Relaxed structures: ScInGaN3

In ScInGaN3, one Sc atom in 6 (site 1 of 2) was replaced by Ti or Hf. All runs used one cell of 36 atoms, in which the atoms and the lattice relaxed.

ScInGaN3 (Cm), relaxed in r2SCAN+rVV10+SOC:
{"group": "Cm", "cell": {"a": 12.247, "b": 3.396, "c": 8.077, "beta": 103.42}, "sites": [["Ga", "2a", 0.1114, 0, 0.228], ["Ga", "2a", 0.3913, 0, 0.276], ["In", "2a", 0.0502, 0, 0.6023], ["In", "2a", 0.2235, 0.5, 0.9544], ["N", "2a", 0.0213, 0.5, 0.1645], ["N", "2a", 0.0695, 0.5, 0.7661], ["N", "2a", 0.1815, 0, 0.468], ["N", "2a", 0.2416, 0, 0.1183], ["N", "2a", 0.352, 0.5, 0.8107], ["N", "2a", 0.3986, 0.5, 0.4062], ["Sc", "2a", 0.2747, 0.5, 0.5475], ["Sc", "2a", 0.4444, 0, 0.8979]]}

ScInGaN3 (Cm), relaxed in HSE06:
{"group": "Cm", "cell": {"a": 12.271, "b": 3.402, "c": 8.076, "beta": 103.51}, "sites": [["Ga", "2a", 0.1113, 0, 0.2282], ["Ga", "2a", 0.3911, 0, 0.2761], ["In", "2a", 0.0507, 0, 0.6028], ["In", "2a", 0.2234, 0.5, 0.9541], ["N", "2a", 0.0209, 0.5, 0.164], ["N", "2a", 0.0694, 0.5, 0.7658], ["N", "2a", 0.1817, 0, 0.4689], ["N", "2a", 0.2413, 0, 0.1172], ["N", "2a", 0.3518, 0.5, 0.8111], ["N", "2a", 0.3991, 0.5, 0.4073], ["Sc", "2a", 0.2749, 0.5, 0.5473], ["Sc", "2a", 0.4443, 0, 0.8971]]}

Ti substituting for Sc (site 1 of 2) in ScInGaN3 (Cm), 1 in 6, relaxed in r2SCAN:
36
Lattice="6.1379 5.1124 0.06 -6.1379 5.1124 -0.06 -1.948 0 7.83" pbc="T T T"
In 3.312 3.409 0.386
In -2.839 5.112 0.356
In 3.312 6.816 0.386
Sc 0.494 1.7 0.826
Sc 0.504 5.112 0.799
Sc 0.494 8.525 0.826
N 1.441 3.397 1.508
N 1.441 6.828 1.508
N -4.675 5.112 1.621
N -1.301 1.717 1.823
N -1.281 5.112 1.798
N -1.301 8.508 1.823
In -1.391 3.431 3.09
In 4.763 5.112 3.146
In -1.391 6.794 3.09
Ti -4.294 5.112 3.549
Sc 1.885 3.39 3.565
Sc 1.885 6.835 3.565
N -3.328 3.535 4.113
N -3.328 6.689 4.113
N 2.881 5.112 4.184
N 0.09 3.411 4.645
N -5.964 5.112 4.557
N 0.09 6.813 4.645
Ga -0.068 1.724 5.679
Ga -0.069 5.112 5.67
Ga -0.068 8.501 5.679
Ga -2.884 3.436 6.044
Ga -2.884 6.789 6.044
Ga 3.253 5.112 6.091
N -1.886 1.709 6.523
N -1.882 5.112 6.529
N -1.886 8.516 6.523
N -4.696 3.416 6.878
N 1.447 5.112 6.927
N -4.696 6.809 6.878

Ti substituting for Sc (site 1 of 2) in ScInGaN3 (Cm), 1 in 6, relaxed in PBEsol:
36
Lattice="6.1171 5.0972 0.0593 -6.1171 5.0972 -0.0593 -1.9422 0 7.812" pbc="T T T"
In 3.296 3.399 0.388
In -2.833 5.097 0.357
In 3.296 6.796 0.388
Sc 0.493 1.694 0.825
Sc 0.504 5.097 0.798
Sc 0.493 8.501 0.825
N 1.429 3.386 1.508
N 1.429 6.808 1.508
N -4.665 5.097 1.614
N -1.294 1.712 1.817
N -1.274 5.097 1.79
N -1.294 8.482 1.817
In -1.386 3.421 3.083
In 4.745 5.097 3.138
In -1.386 6.773 3.083
Ti -4.282 5.097 3.534
Sc 1.88 3.378 3.551
Sc 1.88 6.816 3.551
N -3.321 3.526 4.102
N -3.321 6.669 4.102
N 2.865 5.097 4.172
N -5.942 5.097 4.545
N 0.096 3.401 4.629
N 0.096 6.793 4.629
Ga -0.069 1.718 5.664
Ga -0.068 5.097 5.655
Ga -0.069 8.476 5.664
Ga -2.87 3.424 6.033
Ga -2.87 6.77 6.033
Ga 3.244 5.097 6.079
N -1.879 1.704 6.515
N -1.874 5.097 6.52
N -1.879 8.49 6.515
N -4.68 3.406 6.865
N 1.441 5.097 6.915
N -4.68 6.789 6.865

Ti substituting for Sc (site 1 of 2) in ScInGaN3 (Cm), 1 in 6, relaxed in r2SCAN+rVV10+SOC:
36
Lattice="6.1184 5.1005 0.0648 -6.1184 5.1005 -0.0648 -1.9356 0 7.8119" pbc="T T T"
In 3.302 3.401 0.388
In -2.83 5.1 0.354
In 3.302 6.8 0.388
Sc 0.493 1.694 0.821
Sc 0.504 5.1 0.794
Sc 0.493 8.506 0.821
N 1.436 3.388 1.506
N 1.436 6.812 1.506
N -4.661 5.1 1.615
N -1.298 1.713 1.818
N -1.276 5.1 1.792
N -1.298 8.488 1.818
In -1.38 3.423 3.083
In 4.754 5.1 3.144
In -1.38 6.778 3.083
Ti -4.276 5.1 3.539
Sc 1.886 3.382 3.556
Sc 1.886 6.819 3.556
N -3.312 3.527 4.104
N -3.312 6.674 4.104
N 2.876 5.1 4.18
N -5.942 5.1 4.547
N 0.095 3.403 4.636
N 0.095 6.798 4.636
Ga -0.065 1.72 5.667
Ga -0.065 5.1 5.656
Ga -0.065 8.481 5.667
Ga -2.87 3.427 6.03
Ga -2.87 6.774 6.03
Ga 3.247 5.1 6.082
N -1.878 1.705 6.507
N -1.873 5.1 6.512
N -1.878 8.495 6.507
N -4.679 3.409 6.86
N 1.444 5.1 6.914
N -4.679 6.792 6.86

Ti substituting for Sc (site 1 of 2) in ScInGaN3 (Cm), 1 in 6, relaxed in HSE06:
36
Lattice="6.1325 5.1104 0.0578 -6.1325 5.1104 -0.0578 -1.9489 0 7.8073" pbc="T T T"
In 3.312 3.411 0.387
In -2.847 5.11 0.356
In 3.312 6.809 0.387
Sc 0.501 1.699 0.824
Sc 0.5 5.11 0.795
Sc 0.501 8.522 0.824
N 1.44 3.399 1.503
N 1.44 6.822 1.503
N -4.672 5.11 1.635
N -1.295 1.717 1.817
N -1.284 5.11 1.79
N -1.295 8.504 1.817
In -1.395 3.429 3.072
In 4.758 5.11 3.129
In -1.395 6.792 3.072
Ti -4.291 5.11 3.549
Sc 1.88 3.388 3.553
Sc 1.88 6.832 3.553
N -3.327 3.538 4.092
N -3.327 6.683 4.092
N 2.877 5.11 4.164
N -5.957 5.11 4.541
N 0.082 3.409 4.619
N 0.082 6.812 4.619
Ga -0.068 1.721 5.669
Ga -0.07 5.11 5.65
Ga -0.068 8.5 5.669
Ga -2.883 3.435 6.029
Ga -2.883 6.786 6.029
Ga 3.249 5.11 6.072
N -1.888 1.711 6.508
N -1.881 5.11 6.511
N -1.888 8.51 6.508
N -4.692 3.412 6.871
N 1.44 5.11 6.912
N -4.692 6.809 6.871

Hf substituting for Sc (site 1 of 2) in ScInGaN3 (Cm), 1 in 6, relaxed in r2SCAN:
36
Lattice="6.1576 5.136 0.0677 -6.1576 5.136 -0.0677 -1.9447 0 7.8621" pbc="T T T"
In -2.824 5.136 0.313
In 3.309 3.425 0.395
In 3.309 6.847 0.395
Sc 0.48 1.718 0.813
Sc 0.482 5.136 0.818
Sc 0.48 8.554 0.813
N 1.433 3.419 1.523
N -4.697 5.136 1.494
N 1.433 6.853 1.523
N -1.31 1.712 1.821
N -1.317 5.136 1.826
N -1.31 8.56 1.821
In -1.353 3.422 3.098
In -1.353 6.851 3.098
In 4.757 5.136 3.166
Hf -4.272 5.136 3.529
Sc 1.895 3.432 3.59
Sc 1.895 6.84 3.59
N -3.274 3.461 4.146
N -3.274 6.811 4.146
N 2.891 5.136 4.223
N -6.036 5.136 4.597
N 0.103 3.428 4.68
N 0.103 6.844 4.68
Ga -0.071 1.738 5.714
Ga -0.067 5.136 5.708
Ga -0.071 8.534 5.714
Ga -2.873 3.426 6.077
Ga 3.268 5.136 6.129
Ga -2.873 6.846 6.077
N -1.885 1.712 6.559
N -1.89 5.136 6.567
N -1.885 8.56 6.559
N -4.699 3.422 6.893
N -4.699 6.85 6.893
N 1.458 5.136 6.968

Hf substituting for Sc (site 1 of 2) in ScInGaN3 (Cm), 1 in 6, relaxed in PBEsol:
36
Lattice="6.1362 5.1204 0.0664 -6.1362 5.1204 -0.0664 -1.9395 0 7.8449" pbc="T T T"
In -2.818 5.12 0.314
In 3.293 3.415 0.397
In 3.293 6.826 0.397
Sc 0.479 1.713 0.812
Sc 0.482 5.12 0.817
Sc 0.479 8.528 0.812
N 1.421 3.408 1.523
N -4.687 5.12 1.487
N 1.421 6.832 1.523
N -1.303 1.706 1.815
N -1.309 5.12 1.819
N -1.303 8.535 1.815
In -1.348 3.411 3.091
In -1.348 6.83 3.091
In 4.739 5.12 3.158
Hf -4.26 5.12 3.514
Sc 1.888 3.421 3.575
Sc 1.888 6.82 3.575
N -3.267 3.449 4.136
N -3.267 6.792 4.136
N 2.874 5.12 4.211
N -6.015 5.12 4.587
N 0.107 3.418 4.665
N 0.107 6.823 4.665
Ga -0.072 1.732 5.7
Ga -0.067 5.12 5.693
Ga -0.072 8.509 5.7
Ga -2.86 3.415 6.066
Ga 3.258 5.12 6.118
Ga -2.86 6.826 6.066
N -1.878 1.707 6.551
N -1.882 5.12 6.56
N -1.878 8.534 6.551
N -4.683 3.411 6.881
N -4.683 6.83 6.881
N 1.452 5.12 6.955

Hf substituting for Sc (site 1 of 2) in ScInGaN3 (Cm), 1 in 6, relaxed in r2SCAN+rVV10+SOC:
36
Lattice="6.1365 5.124 0.0735 -6.1365 5.124 -0.0735 -1.9305 0 7.8432" pbc="T T T"
In -2.815 5.124 0.309
In 3.297 3.417 0.398
In 3.297 6.831 0.398
Sc 0.479 1.714 0.809
Sc 0.482 5.124 0.813
Sc 0.479 8.534 0.809
N 1.427 3.41 1.522
N -4.681 5.124 1.487
N 1.427 6.838 1.522
N -1.307 1.707 1.816
N -1.314 5.124 1.821
N -1.307 8.541 1.816
In -1.34 3.413 3.091
In -1.34 6.835 3.091
In 4.749 5.124 3.165
Hf -4.25 5.124 3.515
Sc 1.897 3.423 3.582
Sc 1.897 6.825 3.582
N -3.256 3.453 4.135
N -3.256 6.795 4.135
N 2.886 5.124 4.218
N -6.009 5.124 4.584
N 0.109 3.42 4.671
N 0.109 6.828 4.671
Ga -0.066 1.733 5.7
Ga -0.061 5.124 5.694
Ga -0.066 8.515 5.7
Ga -2.857 3.417 6.061
Ga 3.262 5.124 6.121
Ga -2.857 6.831 6.061
N -1.876 1.708 6.542
N -1.876 8.54 6.542
N -1.88 5.124 6.551
N -4.679 3.414 6.874
N -4.679 6.834 6.874
N 1.456 5.124 6.955

Hf substituting for Sc (site 1 of 2) in ScInGaN3 (Cm), 1 in 6, relaxed in HSE06:
36
Lattice="6.1536 5.1345 0.0678 -6.1536 5.1345 -0.0678 -1.9432 0 7.842" pbc="T T T"
In -2.826 5.134 0.313
In 3.305 3.423 0.397
In 3.305 6.846 0.397
Sc 0.48 1.719 0.81
Sc 0.484 5.134 0.815
Sc 0.48 8.549 0.81
N 1.432 3.419 1.52
N -4.698 5.134 1.488
N 1.432 6.85 1.52
N -1.311 1.711 1.818
N -1.318 5.134 1.822
N -1.311 8.558 1.818
In -1.354 3.421 3.084
In -1.354 6.848 3.084
In 4.753 5.134 3.153
Hf -4.265 5.134 3.518
Sc 1.895 3.432 3.582
Sc 1.895 6.837 3.582
N -3.269 3.456 4.131
N -3.269 6.813 4.131
N 2.891 5.134 4.208
N -6.035 5.134 4.576
N 0.099 3.427 4.657
N 0.099 6.842 4.657
Ga -0.069 1.738 5.702
Ga -0.065 5.134 5.694
Ga -0.069 8.531 5.702
Ga -2.868 3.424 6.064
Ga 3.268 5.134 6.117
Ga -2.868 6.845 6.064
N -1.883 1.712 6.546
N -1.883 8.557 6.546
N -1.886 5.134 6.554
N -4.696 3.42 6.884
N -4.696 6.849 6.884
N 1.456 5.134 6.96
